Relaxed structures from a DFT study of interstitial Ar in TiO2 (P42/mnm)

They can include metastable forms and reference structures, such as a clean host or a free molecule. Learned potentials proposed many of the starting structures, and made any amorphous part.

A periodic cell (ArO52Ti26), relaxed in r2SCAN:
79
Lattice="9.1927 0 -2.9531 0 4.5963 -8.8593 4.5963 9.1927 0" pbc="T T T"
O 8.5 5.711 -10.628
Ti 6.954 6.944 -10.379
Ti 11.684 11.477 -10.392
O 10.032 12.756 -10.352
O 9.984 8.317 -10.342
O 8.394 10.389 -10.204
O 7.168 5.752 -8.864
O 1.5 5.927 -8.911
Ti 4.501 9.174 -8.933
O 5.927 10.563 -8.856
O 10.615 10.618 -8.862
Ti 9.249 11.977 -8.879
O 12.38 12.422 -8.856
O 7.516 12.503 -8.863
Ti 4.661 13.774 -8.878
Ti 8.919 4.898 -8.839
Ar 4.815 5.862 -8.842
O 10.358 6.161 -8.779
O 3.077 7.847 -8.836
O 7.636 8.076 -8.847
Ti 9.171 9.057 -8.823
O 8.397 10.349 -7.472
O 5.432 3.544 -7.371
Ti 2.195 6.874 -7.375
O 5.435 8.216 -7.397
O 3.712 10.093 -7.378
O 12.862 10.089 -7.433
O 0.78 3.737 -7.313
Ti 6.95 6.902 -7.325
O 10.026 8.331 -7.334
Ti 6.661 11.545 -7.319
Ti 11.685 11.52 -7.325
O 8.434 5.634 -7.052
O 3.34 5.518 -6.949
Ti 4.516 4.603 -5.961
O 5.978 5.969 -5.963
O 3.112 3.181 -5.904
O 7.806 3.221 -5.857
Ti 9.33 4.518 -5.924
O 10.672 5.973 -5.862
O 3.098 7.863 -5.892
O 7.745 7.877 -5.912
O 12.328 7.853 -5.926
Ti 4.617 9.04 -5.926
Ti 9.185 9.36 -5.908
O 5.945 10.552 -5.912
O 10.635 10.605 -5.882
O 0.819 3.744 -4.514
Ti 6.934 6.88 -4.45
Ti 11.409 6.994 -4.472
O 10.057 8.333 -4.472
O 8.245 10.136 -4.478
Ti 2.233 2.342 -4.437
Ti 6.851 2.294 -4.378
O 5.425 3.662 -4.417
O 3.688 5.545 -4.401
O 8.291 5.545 -4.395
Ti 2.31 6.898 -4.423
O 5.453 8.267 -4.43
O 12.868 10.115 -4.438
O 10.049 3.735 -4.319
O 1.207 1.536 -3.005
O 3.058 3.316 -3.002
Ti 4.523 4.558 -2.997
Ti 9.199 4.736 -2.957
O 5.987 5.937 -2.98
O 10.632 6.02 -2.955
O 7.739 7.776 -2.991
O 12.408 7.831 -2.972
Ti 4.555 9.268 -2.97
O 6.014 1.39 -2.893
O 7.73 3.317 -2.934
Ti 9.082 9.175 -2.923
O 3.42 0.971 -1.921
O 5.459 8.297 -1.586
Ti 2.244 2.305 -1.481
O 5.408 3.633 -1.473
O 3.71 5.529 -1.475
Ti 6.703 6.83 -1.516

A periodic cell (ArO52Ti26, charge +2), relaxed in r2SCAN:
79
Lattice="9.1927 0 -2.9531 0 4.5963 -8.8593 4.5963 9.1927 0" pbc="T T T"
Ti 6.957 7.055 -10.473
O 8.306 5.568 -10.362
O 10.148 8.33 -10.439
O 8.3 10.144 -10.398
Ti 11.49 11.593 -10.359
O 10.127 13.008 -10.307
O 7.891 7.955 -8.958
Ti 9.42 9.191 -9
Ti 9.164 4.696 -8.874
Ti 5.006 4.974 -8.866
O 1.421 5.973 -8.864
O 10.591 6.025 -8.909
O 3.187 7.843 -8.875
Ti 4.528 9.206 -8.874
O 6.002 10.617 -8.872
O 10.645 10.654 -8.91
O 12.386 12.466 -8.853
Ar 7.654 12.761 -8.887
O 6.2 6.244 -8.818
O 8.444 10.48 -7.724
O 5.496 3.773 -7.444
O 3.784 5.615 -7.423
O 8.31 5.619 -7.415
Ti 2.344 6.856 -7.392
Ti 11.446 6.888 -7.358
Ti 7.103 7.311 -7.407
O 5.463 8.341 -7.36
O 10.038 8.356 -7.392
O 12.812 10.099 -7.357
O 3.708 10.167 -7.4
Ti 11.563 11.541 -7.397
O 5.41 12.857 -7.382
Ti 6.596 11.331 -7.17
O 7.634 9.556 -6.943
O 3.106 3.153 -5.964
Ti 9.107 4.669 -5.963
O 5.981 6.033 -5.954
O 7.776 3.262 -5.934
Ti 4.623 4.597 -5.945
O 10.554 6.07 -5.893
O 3.119 7.844 -5.906
Ti 4.435 9.184 -5.89
O 10.578 10.657 -5.927
O 7.935 7.681 -5.751
Ti 9.269 9.272 -5.82
O 5.767 10.681 -5.696
Ti 6.792 6.877 -4.562
O 8.291 0.931 -4.454
O 5.431 3.703 -4.476
O 10.104 3.744 -4.475
O 3.636 5.498 -4.475
Ti 11.486 6.943 -4.452
O 5.464 8.31 -4.461
Ti 6.871 2.28 -4.442
Ti 2.256 2.389 -4.37
O 0.9 3.796 -4.413
O 8.269 5.509 -4.425
O 10.084 8.375 -4.393
O 8.285 10.152 -4.39
Ti 9.241 4.685 -3.058
O 5.921 5.92 -3.079
O 6.03 1.493 -2.951
O 7.821 3.272 -3.03
Ti 4.475 4.553 -2.998
O 10.59 6.08 -2.955
O 3.162 7.816 -2.989
O 12.362 7.86 -2.977
Ti 13.725 9.209 -2.972
O 1.4 1.4 -2.926
O 3.158 3.23 -2.925
O 7.713 7.81 -2.877
Ti 4.637 9.169 -2.942
Ti 9.014 9.166 -2.915
Ti 6.749 6.607 -1.669
O 5.501 3.78 -1.499
O 3.684 5.544 -1.497
O 5.419 8.245 -1.5
O 3.798 1.039 -1.448
Ti 2.234 2.321 -1.437

A periodic cell (ArO52Ti26, charge +1, atomic moments summing to 0.9 μB), relaxed in r2SCAN:
79
Lattice="9.1927 0 -2.9531 0 4.5963 -8.8593 4.5963 9.1927 0" pbc="T T T"
Ti 6.938 7.014 -10.474
O 8.293 5.514 -10.362
O 8.253 10.161 -10.38
O 10.106 8.371 -10.346
Ti 11.477 11.523 -10.343
O 10.103 12.979 -10.289
O 7.939 7.84 -9.015
Ti 9.198 4.62 -8.898
O 1.398 6.005 -8.86
O 10.59 6.019 -8.892
O 3.166 7.862 -8.866
Ti 4.548 9.187 -8.882
O 6.033 10.62 -8.87
O 10.71 10.57 -8.934
Ar 7.512 12.924 -8.91
Ti 5.002 4.954 -8.83
O 6.199 6.221 -8.811
Ti 9.113 9.382 -8.818
O 12.372 12.457 -8.848
O 8.656 10.938 -7.797
O 5.506 3.793 -7.421
O 3.787 5.639 -7.412
O 8.319 5.606 -7.401
Ti 2.202 6.988 -7.375
Ti 11.372 6.967 -7.366
Ti 7.135 7.295 -7.402
O 5.469 8.317 -7.383
O 10.072 8.378 -7.396
O 12.86 10.123 -7.381
O 3.744 10.163 -7.408
Ti 11.528 11.529 -7.414
O 5.413 12.828 -7.365
Ti 6.766 11.242 -7.214
O 7.732 9.384 -7.128
Ti 4.507 4.671 -5.963
O 5.996 6.05 -5.966
O 3.102 3.219 -5.929
O 7.775 3.243 -5.942
Ti 9.077 4.696 -5.933
O 10.56 6.046 -5.901
O 3.146 7.83 -5.904
Ti 4.472 9.162 -5.899
O 10.596 10.618 -5.92
Ti 9.241 9.251 -5.797
O 5.905 10.589 -5.761
O 7.97 7.645 -5.728
Ti 6.796 6.857 -4.571
O 8.296 0.927 -4.452
Ti 6.837 2.328 -4.463
O 5.443 3.703 -4.471
O 10.104 3.736 -4.451
O 3.654 5.515 -4.451
Ti 11.505 6.915 -4.461
O 5.465 8.296 -4.453
Ti 2.229 2.399 -4.379
O 0.875 3.742 -4.411
O 8.264 5.479 -4.399
O 10.079 8.34 -4.384
O 8.293 10.138 -4.411
O 5.929 5.919 -3.073
O 6.029 1.457 -2.973
O 7.821 3.245 -3.015
Ti 4.485 4.546 -3.026
Ti 9.266 4.626 -3
O 10.588 6.052 -2.952
O 3.148 7.829 -2.982
O 12.355 7.836 -2.981
Ti 13.684 9.194 -2.962
O 1.409 1.395 -2.923
O 3.158 3.229 -2.939
O 7.717 7.825 -2.87
Ti 4.61 9.2 -2.95
Ti 9.055 9.167 -2.902
Ti 6.708 6.682 -1.686
O 3.815 1.066 -1.462
O 5.509 3.751 -1.498
O 3.701 5.543 -1.493
O 5.39 8.225 -1.522
Ti 2.252 2.312 -1.435

A periodic cell (ArO52Ti26, charge +2), relaxed in r2SCAN:
79
Lattice="9.1927 0 -2.9531 0 4.5963 -8.8593 4.5963 9.1927 0" pbc="T T T"
O 8.28 5.456 -10.385
O 10.05 8.214 -10.355
Ti 11.278 11.472 -10.424
Ti 6.807 6.872 -10.343
O 8.216 9.942 -10.306
O 10.109 12.926 -10.302
Ti 4.548 4.639 -8.862
O 6.011 5.912 -8.88
O 10.582 5.887 -8.862
O 7.833 7.671 -8.868
O 3.138 7.788 -8.875
Ti 9.132 9.128 -8.887
O 10.532 10.548 -8.884
O 7.715 12.423 -8.9
O 12.305 12.373 -8.854
Ti 9.102 4.783 -8.844
O 1.406 5.845 -8.841
O 6.003 10.545 -8.801
Ti 4.586 13.603 -8.758
Ti 4.565 9.093 -8.708
O 5.528 8.154 -7.536
O 5.388 3.66 -7.386
O 3.749 5.548 -7.369
Ti 2.329 6.904 -7.36
Ti 6.856 6.893 -7.399
Ti 11.46 6.919 -7.435
O 10.038 8.228 -7.365
O 8.336 10.093 -7.396
O 3.7 10.224 -7.356
O 12.878 10.263 -7.366
Ti 7.094 11.519 -7.387
O 8.322 5.431 -7.322
Ti 11.233 11.477 -7.347
O 5.337 12.651 -7.267
Ti 9.289 4.393 -5.961
O 7.7 3.187 -5.893
O 3.179 3.294 -5.906
O 6.104 5.878 -5.883
O 10.612 5.856 -5.909
O 7.8 7.743 -5.936
O 2.988 7.771 -5.924
O 12.317 7.847 -5.912
Ti 9.201 9.094 -5.909
O 6.221 10.529 -5.903
O 10.608 10.506 -5.887
Ti 4.479 11.031 -5.894
Ti 4.592 4.69 -5.849
Ar 5.232 8.201 -4.868
O 0.755 3.455 -4.561
O 8.384 5.349 -4.485
Ti 7.162 6.656 -4.456
Ti 11.495 6.802 -4.494
O 8.438 10.234 -4.489
Ti 2.494 2.31 -4.379
Ti 6.808 2.386 -4.425
O 10.032 3.543 -4.413
O 5.425 3.671 -4.402
O 3.724 5.549 -4.418
O 10.01 8.214 -4.424
O 8.249 0.927 -4.329
O 7.381 8.338 -3.375
O 1.389 1.34 -2.991
O 7.732 3.171 -2.954
O 10.548 5.915 -2.983
O 5.998 6.002 -3.017
O 12.303 7.778 -2.977
Ti 9.206 9.184 -2.968
O 5.956 1.36 -2.942
O 3.142 3.243 -2.902
Ti 9.169 4.468 -2.906
Ti 4.546 4.599 -2.874
Ti 4.378 9.368 -2.788
O 8.157 7.316 -2.689
O 3.678 0.871 -1.5
O 5.479 3.688 -1.459
O 3.724 5.533 -1.46
O 5.382 8.255 -1.521
Ti 2.192 2.151 -1.424
Ti 6.671 6.796 -1.416

A periodic cell (ArO128Ti64), relaxed in r2SCAN:
193
Lattice="-9.1927 -9.1927 0 9.1927 -9.1927 0 0 -9.1927 11.8124" pbc="T T T"
O 1.368 -16.997 0.01
O -1.406 -15.168 0.01
O 3.101 -15.15 0.009
Ti 0.049 -13.854 0.013
O -3.124 -12.391 0.009
O 1.407 -12.404 0.009
O 5.989 -12.396 0.009
Ti -4.479 -11.039 0.004
O -1.312 -10.605 0.011
O 3.195 -10.584 0.008
O 7.786 -10.592 0.011
O -6.213 -10.514 0.011
Ti 4.612 -9.191 0.007
Ti 9.145 -9.205 0.006
Ti -0.207 -8.947 0.009
O -1.984 -8.158 0.009
Ar -4.29 -7.846 0.006
O 1.382 -7.769 0.009
O 5.979 -7.763 0.01
O 3.182 -5.971 0.008
O -1.517 -5.814 0.01
Ti 4.603 -4.778 0.004
Ti -0.064 -4.625 0.013
O 1.37 -3.237 0.012
O -5.372 -12.691 1.373
O -0.929 -17.476 1.468
Ti -2.297 -16.089 1.496
Ti 2.247 -16.116 1.492
O -3.706 -14.672 1.508
O 0.864 -14.689 1.51
O -0.861 -12.901 1.494
O 3.701 -12.88 1.488
Ti -7.062 -11.502 1.535
Ti 2.286 -11.461 1.473
Ti 6.871 -11.507 1.49
O -3.714 -10.25 1.484
O -8.344 -10.09 1.517
O 0.895 -10.087 1.453
O 5.491 -10.083 1.483
O 3.702 -8.271 1.476
Ti -2.2 -6.939 1.521
Ti 2.292 -6.913 1.518
O -3.716 -5.535 1.479
O 0.859 -5.528 1.482
O -0.885 -3.662 1.51
Ti -2.069 -11.492 1.567
O -0.637 -8.122 1.761
O -5.783 -8.304 1.864
Ti 4.604 -13.871 2.92
Ti -4.662 -9.209 2.913
O -3.175 -7.841 2.898
O 3.185 -5.908 2.926
Ti -0.047 -18.336 3
O -3.2 -16.972 2.96
O 1.255 -16.9 3.032
O -1.401 -15.18 2.973
O 3.15 -15.138 2.985
Ti 0.027 -13.807 3.024
Ti -4.587 -13.664 2.972
O -7.79 -12.434 2.981
O -3.132 -12.393 2.974
O 1.399 -12.384 2.965
O 5.995 -12.4 2.956
O -6.011 -10.646 2.971
O -1.341 -10.566 3
O 3.183 -10.571 2.96
O 7.765 -10.57 2.96
Ti 0.183 -9.261 2.965
Ti 4.585 -9.179 2.974
O 1.537 -7.827 3.018
O -1.41 -5.989 2.972
Ti -0.014 -4.619 2.96
O 0.897 -19.27 4.41
Ti 2.299 -16.112 4.441
Ti -2.317 -16.044 4.438
O -3.703 -14.663 4.413
O 5.494 -14.711 4.429
O -5.477 -12.866 4.447
O 3.72 -12.876 4.446
O 8.289 -12.882 4.422
Ti 2.338 -11.55 4.434
Ti 6.889 -11.477 4.403
O 5.486 -10.095 4.426
O 3.735 -8.258 4.444
O 0.898 -5.499 4.437
O -0.943 -17.484 4.459
O 3.687 -17.49 4.47
O 0.897 -14.668 4.476
O -0.895 -12.883 4.453
Ti -2.321 -11.458 4.499
Ti -6.888 -11.448 4.475
O -3.689 -10.101 4.466
O 0.948 -10.1 4.518
O -0.882 -8.294 4.465
Ti -2.264 -6.965 4.454
Ti 2.351 -6.825 4.451
Ti -0.012 -22.948 5.896
O -1.389 -19.784 5.895
Ti -4.594 -18.387 5.927
Ti 0.011 -18.359 5.927
O -3.207 -16.981 5.921
O 1.407 -16.959 5.93
O 5.99 -16.979 5.91
O -5.977 -15.16 5.929
O -1.418 -15.185 5.935
O 3.217 -15.162 5.903
O 7.778 -15.183 5.899
Ti -4.567 -13.8 5.941
Ti -0.02 -13.771 5.938
Ti 4.629 -13.801 5.873
O -7.787 -12.394 5.912
O -3.183 -12.396 5.926
O 1.404 -12.395 5.92
O 6.009 -12.396 5.907
O -5.984 -10.592 5.916
O -1.385 -10.592 5.937
O 3.207 -10.593 5.918
Ti -4.585 -9.189 5.904
Ti 0.014 -9.171 5.896
O 1.408 -7.767 5.902
Ti -2.325 -20.645 7.334
O 0.948 -19.291 7.313
O -0.894 -22.075 7.381
Ti 2.344 -20.73 7.408
O -3.692 -19.293 7.366
O -5.507 -17.487 7.362
O -0.886 -17.488 7.369
O 3.736 -17.45 7.388
Ti -2.292 -16.159 7.382
Ti -6.892 -16.109 7.395
Ti 6.89 -16.064 7.396
Ti 2.357 -16.018 7.385
O -8.295 -14.665 7.357
O -3.7 -14.711 7.4
O 0.897 -14.691 7.399
O 5.492 -14.661 7.42
O -5.472 -12.876 7.385
O -0.902 -12.884 7.412
O 3.716 -12.866 7.386
Ti -2.302 -11.475 7.428
Ti 2.312 -11.459 7.363
O -3.703 -10.095 7.406
O 0.902 -10.077 7.421
O -0.94 -8.293 7.374
Ti 0.026 -23.002 8.807
O -1.343 -19.757 8.834
O 1.534 -17.018 8.812
O -7.938 -16.896 8.8
O -6.041 -15.137 8.847
Ti 4.623 -13.682 8.837
Ti -0.024 -9.151 8.829
O -3.13 -21.586 8.861
O 1.4 -21.576 8.866
O 3.184 -19.763 8.873
Ti -4.675 -18.405 8.922
Ti 0.163 -18.442 8.851
Ti 4.583 -18.372 8.861
O -3.178 -17.029 8.934
O 5.994 -16.971 8.871
O -1.413 -15.178 8.859
O 7.793 -15.18 8.861
O 3.186 -15.099 8.906
Ti -4.594 -13.852 8.899
Ti -0.02 -13.813 8.871
O -3.196 -12.397 8.875
O 1.403 -12.435 8.853
O -1.422 -10.57 8.872
O 3.183 -10.648 8.861
O -5.791 -17.497 9.967
O -0.637 -17.307 10.07
O 0.865 -23.882 10.325
O -0.858 -22.092 10.342
O 3.7 -22.072 10.341
Ti -2.066 -20.69 10.268
O -3.713 -19.438 10.346
O 5.493 -19.274 10.348
Ti -6.945 -16.105 10.344
Ti -2.202 -16.121 10.311
Ti 2.279 -16.104 10.313
Ti 6.901 -16.093 10.339
O 5.489 -14.674 10.323
O -0.884 -12.854 10.324
Ti -2.309 -11.503 10.34
Ti 2.133 -11.525 10.308
O 0.855 -10.091 10.317
Ti 2.251 -20.641 10.364
O 0.888 -19.278 10.373
O 3.701 -17.464 10.355
O 8.266 -17.476 10.363
O -3.717 -14.72 10.351
O 0.86 -14.718 10.35
O 3.818 -12.683 10.473
Ti 4.546 -22.943 11.81

A periodic cell (ArO128Ti64, charge +2), relaxed in r2SCAN:
193
Lattice="-9.1927 -9.1927 0 9.1927 -9.1927 0 0 -9.1927 11.8124" pbc="T T T"
O 3.191 -15.17 0.006
Ti 4.608 -13.786 0.019
O 1.407 -12.4 0.001
O -1.405 -10.566 0.001
O 3.199 -10.592 -0.001
O 7.755 -10.575 0
Ti 0.006 -9.195 0.009
Ti -4.2 -8.978 0.01
O 1.396 -7.784 0.003
O -3.023 -7.689 0.004
Ti -0.001 -4.601 0.004
O -5.267 -12.177 1
Ti -2.273 -11.547 1.44
O -3.681 -10.073 1.446
O -0.912 -17.474 1.478
Ti -2.33 -16.083 1.46
Ti 2.307 -16.103 1.474
O 0.896 -14.708 1.473
O -3.705 -14.642 1.454
O -0.885 -12.89 1.472
O 3.705 -12.888 1.476
Ti 2.298 -11.484 1.455
Ti 6.885 -11.502 1.49
O -8.382 -10.168 1.488
O 0.898 -10.095 1.473
O 5.494 -10.094 1.476
O -0.879 -8.262 1.482
O 3.693 -8.302 1.467
O -5.394 -8.225 1.454
Ti 2.305 -6.924 1.504
O -3.673 -5.496 1.479
O 0.921 -5.47 1.503
O -0.866 -3.676 1.485
Ti -2.208 -6.802 1.558
O -5.872 -13.269 1.74
Ti -7.144 -11.637 1.667
O -3.21 -16.971 2.944
O 1.416 -17.021 2.928
O -1.413 -15.181 2.941
O -3.216 -12.412 2.937
O 1.396 -12.402 2.933
O -6.058 -10.613 2.918
O -1.408 -10.595 2.937
O 3.195 -10.592 2.938
Ti -4.663 -9.215 2.939
O -3.169 -7.787 2.938
Ti 0.021 -18.422 2.974
O 3.193 -15.185 2.951
Ti -0.004 -13.793 2.951
Ti 4.572 -13.797 2.959
O 5.997 -12.399 2.953
O 7.783 -10.593 2.966
Ti -0.014 -9.192 2.955
Ti 4.604 -9.188 2.956
O 1.393 -7.797 2.953
O 3.243 -6.074 2.99
O -1.392 -5.982 3.012
Ti -0.026 -4.642 2.985
Ti -4.451 -13.893 3.076
O -7.897 -12.391 3.126
O 0.913 -19.278 4.444
O -0.896 -17.497 4.426
O 3.696 -17.496 4.411
Ti -2.205 -16.116 4.407
Ti 2.286 -16.085 4.433
O 0.891 -14.702 4.412
O 5.493 -14.699 4.429
O -5.473 -12.904 4.448
O -0.908 -12.895 4.412
O 3.696 -12.889 4.421
Ti -2.3 -11.458 4.416
Ti 2.268 -11.497 4.361
Ti 6.889 -11.5 4.431
O -3.715 -10.099 4.405
O 0.895 -10.097 4.421
O 5.497 -10.093 4.426
O -0.908 -8.296 4.43
O 3.695 -8.313 4.442
Ti 2.309 -6.883 4.447
O 0.897 -5.51 4.447
O -3.685 -14.735 4.504
O 8.267 -12.912 4.459
Ti -6.826 -11.507 4.542
Ti -2.368 -6.958 4.467
O 1.408 -21.588 5.928
O -1.399 -19.783 5.909
O 3.206 -19.782 5.941
Ti -4.582 -18.371 5.891
Ti 0.02 -18.41 5.926
Ti 4.597 -18.386 5.913
O -3.192 -17.014 5.889
O 1.401 -16.996 5.894
O 5.982 -17 5.925
O -5.999 -15.196 5.927
O -1.4 -15.207 5.897
O 3.195 -15.191 5.892
O 7.784 -15.2 5.917
Ti -0.009 -13.777 5.895
Ti 4.603 -13.786 5.892
Ti 9.156 -13.799 5.92
O -3.211 -12.393 5.894
O 1.402 -12.386 5.88
O 5.986 -12.386 5.912
O -1.409 -10.594 5.891
O 3.211 -10.583 5.854
Ti -0.004 -9.181 5.903
O 1.398 -7.812 5.92
Ti -4.612 -13.777 5.979
Ti -2.349 -16.148 7.33
Ti 2.364 -11.436 7.257
O -0.899 -22.084 7.394
Ti -2.306 -20.668 7.383
Ti 2.276 -20.686 7.444
O -3.714 -19.294 7.401
O 0.905 -19.291 7.391
O -5.494 -17.499 7.397
O -0.896 -17.486 7.378
O 3.695 -17.491 7.374
Ti -6.922 -16.102 7.396
Ti 2.3 -16.088 7.376
Ti 6.936 -16.088 7.404
O -8.304 -14.708 7.394
O -3.698 -14.707 7.402
O 0.882 -14.71 7.354
O 5.492 -14.69 7.374
O -5.495 -12.888 7.407
O -0.923 -12.907 7.356
O 3.703 -12.871 7.369
Ti -2.318 -11.501 7.366
O -3.706 -10.093 7.376
O 0.902 -10.095 7.366
O -0.91 -8.293 7.378
O 1.34 -12.456 8.668
O 1.398 -16.988 8.85
O -1.396 -15.184 8.806
O 3.201 -15.192 8.843
Ti -0.052 -13.855 8.821
Ti 4.606 -13.805 8.823
O -1.427 -10.589 8.833
Ti 0.01 -22.99 8.862
O -3.198 -21.583 8.863
O 1.405 -21.595 8.872
O -1.396 -19.772 8.851
O 3.196 -19.786 8.87
Ti -4.632 -18.398 8.865
Ti -0.023 -18.385 8.873
Ti 4.597 -18.379 8.861
O -7.773 -17.023 8.886
O -3.159 -16.996 8.872
O 5.98 -16.972 8.868
O -6.007 -15.178 8.854
O 7.777 -15.176 8.873
Ti -4.608 -13.809 8.894
O -3.2 -12.403 8.858
O 3.123 -10.615 8.896
Ti 0.018 -9.238 8.856
Ti 2.086 -11.747 10.095
O 0.901 -23.899 10.337
O -0.863 -22.074 10.328
O 3.705 -22.083 10.347
Ti -2.271 -20.736 10.331
O 0.9 -19.286 10.34
O 5.493 -19.286 10.332
O -0.878 -17.454 10.333
O 3.692 -17.495 10.332
O 8.275 -17.471 10.328
O -5.367 -17.378 10.335
Ti 2.287 -16.109 10.325
Ti 6.861 -16.065 10.334
Ti -2.219 -16.014 10.26
O -3.675 -14.697 10.341
O 0.921 -14.656 10.309
O -0.863 -12.864 10.314
O 3.624 -12.886 10.272
Ti -2.302 -11.504 10.312
O 0.787 -10.186 10.301
Ti 2.3 -20.684 10.355
O -3.709 -19.283 10.37
Ti -6.853 -16.101 10.35
O 5.461 -14.655 10.36
Ar -6.285 -19.298 11.721
O -1.41 -24.373 11.807
Ti 0.025 -23.028 11.805
O -3.102 -21.631 11.765
Ti 4.602 -18.396 11.806
Ti 9.065 -18.357 11.797
O -7.775 -17.028 11.807
O 5.981 -16.977 11.811
O 3.203 -15.209 11.783
O -1.348 -15.135 11.809
Ti 4.508 -13.798 11.793
O -3.184 -12.404 11.808
O 1.433 -12.368 11.803

A periodic cell (ArO128Ti64, charge +1, atomic moments summing to 0.9 μB), relaxed in r2SCAN:
193
Lattice="-9.1927 -9.1927 0 9.1927 -9.1927 0 0 -9.1927 11.8124" pbc="T T T"
O -1.418 -15.179 -0.001
O 3.184 -15.171 0.007
Ti 4.597 -13.794 0.027
O 1.402 -12.404 0.001
O 7.737 -10.582 0.004
Ti 0.026 -9.156 0.011
Ti 4.583 -9.188 0.011
Ti 9.03 -9.164 0.001
Ti -4.22 -8.984 0.017
O 1.405 -7.781 0.018
O 5.972 -7.786 0.004
O -3.037 -7.699 0.005
Ti -4.749 -13.639 0.074
O -5.176 -11.956 0.842
Ti -2.255 -11.523 1.449
Ti 2.288 -11.484 1.449
O -0.919 -17.483 1.486
Ti 2.295 -16.097 1.474
Ti -2.368 -16.032 1.457
O 0.889 -14.708 1.475
O -3.712 -14.637 1.462
O -0.883 -12.888 1.479
O 3.701 -12.889 1.479
Ti 6.847 -11.5 1.492
O -8.382 -10.179 1.49
O 0.894 -10.099 1.473
O 5.477 -10.101 1.482
O -3.64 -10.03 1.467
O -0.888 -8.266 1.48
O 3.684 -8.305 1.466
O -5.399 -8.219 1.462
Ti 2.344 -6.796 1.499
O -3.68 -5.5 1.48
O 0.899 -5.489 1.502
O -0.884 -3.683 1.486
Ti -6.967 -11.738 1.622
Ti -2.214 -6.794 1.563
O -5.951 -13.455 1.773
Ti 0.044 -18.461 2.913
O -3.227 -16.976 2.945
O 1.417 -17.024 2.933
O -1.42 -15.187 2.943
O -3.229 -12.399 2.933
O 1.391 -12.41 2.936
O -6.034 -10.61 2.927
O -1.404 -10.609 2.946
O 3.185 -10.597 2.94
Ti -4.657 -9.207 2.946
O -3.171 -7.777 2.942
O 1.376 -7.796 2.945
O 3.183 -15.181 2.955
Ti -0.008 -13.8 2.955
Ti 4.565 -13.796 2.98
O 5.99 -12.407 2.958
O 7.771 -10.6 2.966
Ti -0.01 -9.179 2.959
Ti 4.568 -9.171 2.957
O -1.389 -5.978 3.012
Ti -0.036 -4.601 2.988
Ti -4.508 -13.853 3.069
O -7.856 -12.41 3.087
O 3.281 -6.178 3.057
O 0.905 -19.295 4.444
O -0.906 -17.499 4.431
O 3.699 -17.489 4.417
Ti -2.225 -16.139 4.395
Ti 2.282 -16.097 4.431
O 0.881 -14.709 4.418
O 5.486 -14.701 4.434
O -0.918 -12.905 4.414
O 3.689 -12.891 4.427
Ti -2.323 -11.482 4.416
Ti 2.261 -11.508 4.359
Ti 6.889 -11.485 4.436
O -3.708 -10.094 4.412
O 0.892 -10.101 4.424
O 5.49 -10.102 4.426
O -0.914 -8.304 4.435
Ti 2.246 -6.949 4.444
O 0.892 -5.519 4.447
O -3.698 -14.729 4.488
O -5.492 -12.906 4.451
O 8.278 -12.906 4.459
Ti -6.875 -11.476 4.52
O 3.67 -8.356 4.465
Ti -2.372 -6.95 4.472
O -1.409 -19.786 5.912
O 3.202 -19.785 5.93
Ti -0.005 -18.382 5.91
Ti 4.592 -18.399 5.922
O -3.207 -17.026 5.89
O 1.398 -17.004 5.893
O 5.978 -16.999 5.927
O -6.013 -15.214 5.931
O -1.416 -15.212 5.898
O 3.186 -15.193 5.897
O 7.781 -15.2 5.921
Ti -0.037 -13.806 5.896
Ti 4.59 -13.788 5.928
O -7.792 -12.401 5.925
O -3.221 -12.399 5.894
O 1.389 -12.397 5.88
O 5.984 -12.393 5.914
O -1.417 -10.606 5.896
O 3.202 -10.6 5.864
Ti -0.018 -9.213 5.914
Ti 4.613 -9.212 5.898
O 1.385 -7.835 5.944
Ti -0.018 -4.63 5.92
Ti -4.634 -13.803 5.958
Ti -2.373 -16.154 7.33
Ti 2.337 -11.462 7.251
O -0.9 -22.088 7.392
Ti -2.306 -20.692 7.391
Ti 2.266 -20.697 7.427
O -3.724 -19.31 7.413
O 0.898 -19.295 7.386
O -5.497 -17.511 7.404
O -0.902 -17.489 7.377
O 3.691 -17.497 7.377
Ti -6.902 -16.1 7.393
Ti 2.303 -16.092 7.385
Ti 6.924 -16.094 7.409
O -8.307 -14.717 7.394
O -3.71 -14.718 7.397
O 0.871 -14.721 7.356
O 5.485 -14.696 7.379
O -5.5 -12.892 7.401
O -0.933 -12.916 7.359
O 3.692 -12.875 7.374
Ti -2.316 -11.514 7.365
O -3.713 -10.099 7.377
O 0.885 -10.11 7.375
O -0.923 -8.301 7.379
O 1.329 -12.468 8.677
O 1.393 -16.997 8.848
O -1.411 -15.191 8.806
O 3.191 -15.201 8.843
Ti -0.058 -13.875 8.826
O -1.446 -10.593 8.834
Ti -0.006 -22.993 8.862
O -3.199 -21.591 8.868
O 1.403 -21.599 8.866
O -1.401 -19.776 8.852
O 3.191 -19.791 8.867
Ti -4.662 -18.421 8.869
Ti -0.013 -18.401 8.861
Ti 4.595 -18.385 8.868
O -7.781 -17.031 8.893
O -3.162 -17.011 8.872
O 5.972 -16.977 8.87
O -6.016 -15.177 8.855
O 7.772 -15.178 8.874
Ti -4.612 -13.806 8.893
Ti 4.607 -13.821 8.875
O -3.208 -12.411 8.86
O 3.111 -10.615 8.9
Ti -0.003 -9.211 8.873
Ti 2.055 -11.723 10.097
O 0.894 -23.897 10.337
O -0.855 -22.072 10.324
O 3.699 -22.086 10.345
Ti -2.276 -20.718 10.342
Ti 2.298 -20.68 10.34
O 0.899 -19.289 10.34
O 5.483 -19.293 10.335
O -0.876 -17.454 10.334
O 3.682 -17.502 10.332
O 8.264 -17.476 10.331
O -5.369 -17.37 10.33
Ti -6.874 -16.098 10.347
Ti 2.276 -16.116 10.336
Ti -2.237 -16.035 10.256
Ti 6.808 -16.02 10.343
O -3.684 -14.703 10.34
O 0.902 -14.672 10.312
O -0.874 -12.871 10.314
O 3.605 -12.892 10.263
Ti -2.323 -11.49 10.309
O 0.757 -10.207 10.291
O -3.727 -19.302 10.383
O 5.453 -14.658 10.362
Ar -6.367 -19.216 11.715
Ti 0.022 -23.013 11.804
O -3.063 -21.672 11.76
O -1.404 -19.759 11.811
O 3.192 -19.79 11.81
O -7.796 -17.004 11.808
O 3.204 -15.205 11.767
O -1.362 -15.138 11.807
Ti -0.037 -13.781 11.808
O -3.194 -12.411 11.81
O 1.429 -12.381 11.798
